Relaxed structures: BaMn2Sb2

One point defect at a time was put into BaMn2Sb2: Sb vacancy; Ba vacancy; H interstitial. The perfect cell has 25 atoms. Its lattice was held, and the atoms relaxed.

BaMn2Sb2 (I4/mmm), spin-polarized, relaxed in r2SCAN:
{"group": "I4/mmm", "cell": {"a": 4.423, "c": 14.397}, "sites": [["Ba", "2a", 0, 0, 0], ["Mn", "4d", 0, 0.5, 0.25], ["Sb", "4e", 0, 0, 0.3634]]}

A neutral Sb vacancy in BaMn2Sb2 (I4/mmm), 25-atom cell, spin-polarized, relaxed in r2SCAN:
24
Lattice="-4.4234 -8.8469 0 -8.8469 4.4234 0 2.2117 -6.6351 -7.1984" pbc="T T T"
Sb -8.656 -8.879 -5.155
Sb -9.044 -4.394 -5.155
Sb -4.469 -4.405 -5.209
Sb 0.04 -4.445 -5.209
Mn -4.419 -10.994 -3.726
Mn -6.14 -8.854 -3.695
Mn -2.713 -8.843 -3.695
Mn -4.434 -6.703 -3.726
Mn -8.85 -6.637 -3.576
Mn -6.722 -4.393 -3.579
Mn -2.215 -4.425 -3.582
Mn -6.555 -0.034 -3.579
Mn -8.863 -2.199 -3.512
Mn -4.413 -2.228 -3.512
Sb -11.093 -6.637 -2
Sb -6.607 -6.636 -2
Sb -2.272 -6.645 -1.972
Sb -2.157 -2.205 -1.972
Sb -6.638 -2.213 -1.82
Ba -8.904 -4.48 -0.07
Ba -4.372 0.054 -0.07
Ba -4.374 -4.497 -0.006
Ba -0.003 -0.002 -0.001
Ba -8.902 0.07 -0.006

A neutral Sb vacancy in BaMn2Sb2 (I4/mmm), 25-atom cell, spin-polarized, relaxed in PBEsol:
24
Lattice="-4.2944 -8.5887 0 -8.5887 4.2944 0 2.1472 -6.4416 -6.8547" pbc="T T T"
Ba -2.104 -10.78 -6.843
Ba -6.491 -6.401 -6.843
Ba -6.444 -2.149 -6.814
Sb -4.338 -4.325 -4.951
Sb 0.038 -4.267 -4.951
Sb -8.359 -8.632 -4.87
Sb -8.824 -4.254 -4.87
Mn -4.306 -10.611 -3.554
Mn -5.833 -8.59 -3.572
Mn -2.761 -8.59 -3.572
Mn -4.288 -6.569 -3.554
Mn -8.592 -6.443 -3.4
Mn -6.553 -4.256 -3.418
Mn -2.15 -4.296 -3.405
Mn -4.329 -2.211 -3.357
Mn -8.559 -2.087 -3.357
Mn -6.336 -0.042 -3.418
Sb -6.404 -6.457 -1.925
Sb -2.183 -6.472 -1.899
Sb -10.779 -6.43 -1.925
Sb -2.117 -2.12 -1.899
Sb -6.444 -2.149 -1.732
Ba -8.605 -4.345 -0.036
Ba -4.283 0.047 -0.036

A neutral Ba vacancy in BaMn2Sb2 (I4/mmm), 25-atom cell, spin-polarized, relaxed in r2SCAN:
{"group": "I4/m", "cell": {"a": 9.891, "c": 14.397}, "sites": [["Ba", "8h", 0.1138, 0.6944, 0.5], ["Mn", "4d", 0, 0.5, 0.25], ["Mn", "16i", 0.0986, 0.1999, 0.2478], ["Sb", "4e", 0, 0, 0.3626], ["Sb", "16i", 0.1018, 0.6978, 0.1369]]}

A neutral Ba vacancy in BaMn2Sb2 (I4/mmm), 25-atom cell, spin-polarized, relaxed in PBEsol:
{"group": "I4/m", "cell": {"a": 9.603, "c": 13.709}, "sites": [["Ba", "8h", 0.1088, 0.6965, 0.5], ["Mn", "4d", 0, 0.5, 0.25], ["Mn", "16i", 0.101, 0.2016, 0.2499], ["Sb", "4e", 0, 0, 0.3624], ["Sb", "16i", 0.0986, 0.7012, 0.136]]}

A neutral H interstitial in BaMn2Sb2 (I4/mmm), 25-atom cell, spin-polarized, relaxed in r2SCAN:
26
Lattice="-4.4234 -8.8469 0 -8.8469 4.4234 0 2.2117 -6.6351 -7.1984" pbc="T T T"
Sb -4.343 -8.868 -5.3
Sb -8.761 -8.849 -5.343
Sb 0.069 -4.459 -5.273
Sb -4.323 -4.437 -5.286
Sb -8.756 -4.591 -5.17
Mn -4.368 -11.074 -3.66
Mn -6.554 -8.839 -3.653
Mn -4.314 -6.653 -3.666
Mn -8.763 -2.278 -3.665
Mn -4.333 -2.209 -3.676
Mn -6.55 0.006 -3.658
Mn -2.164 -8.88 -3.63
Mn -6.504 -4.447 -3.622
Mn -2.13 -4.436 -3.626
Mn -8.76 -6.821 -3.468
H -8.755 -8.191 -2.634
Sb -2.123 -6.661 -2.018
Sb -11.049 -6.632 -1.984
Sb -6.472 -6.63 -1.981
Sb -6.545 -2.212 -2.034
Sb -2.137 -2.207 -2.005
Ba -8.749 -4.442 -0.073
Ba -4.349 0.008 -0.079
Ba -4.322 -4.421 -0.032
Ba -8.763 -0.025 -0.045
Ba -8.791 4.392 0

A neutral H interstitial in BaMn2Sb2 (I4/mmm), 25-atom cell, spin-polarized, relaxed in PBEsol:
26
Lattice="-4.2944 -8.5887 0 -8.5887 4.2944 0 2.1472 -6.4416 -6.8547" pbc="T T T"
Ba -6.392 -2.177 -6.836
Sb -8.483 -8.602 -5.118
Sb -4.203 -8.607 -5.049
Sb -4.194 -4.314 -5.011
Sb 0.101 -4.311 -4.995
Sb -8.501 -4.427 -4.935
Mn -4.227 -10.736 -3.468
Mn -6.354 -8.593 -3.499
Mn -2.093 -8.606 -3.456
Mn -4.196 -6.473 -3.469
Mn -2.051 -4.296 -3.451
Mn -8.495 -2.204 -3.487
Mn -4.192 -2.143 -3.497
Mn -6.303 0.037 -3.461
Mn -6.324 -4.324 -3.442
Mn -8.534 -6.618 -3.345
H -8.69 -8.03 -2.594
Sb -6.332 -6.463 -1.9
Sb -2.052 -6.457 -1.922
Sb -10.71 -6.407 -1.87
Sb -6.345 -2.144 -1.935
Sb -2.066 -2.14 -1.902
Ba -8.479 -4.325 -0.063
Ba -4.202 -4.301 -0.05
Ba -8.494 -0.015 -0.047
Ba -4.199 -0.007 -0.028
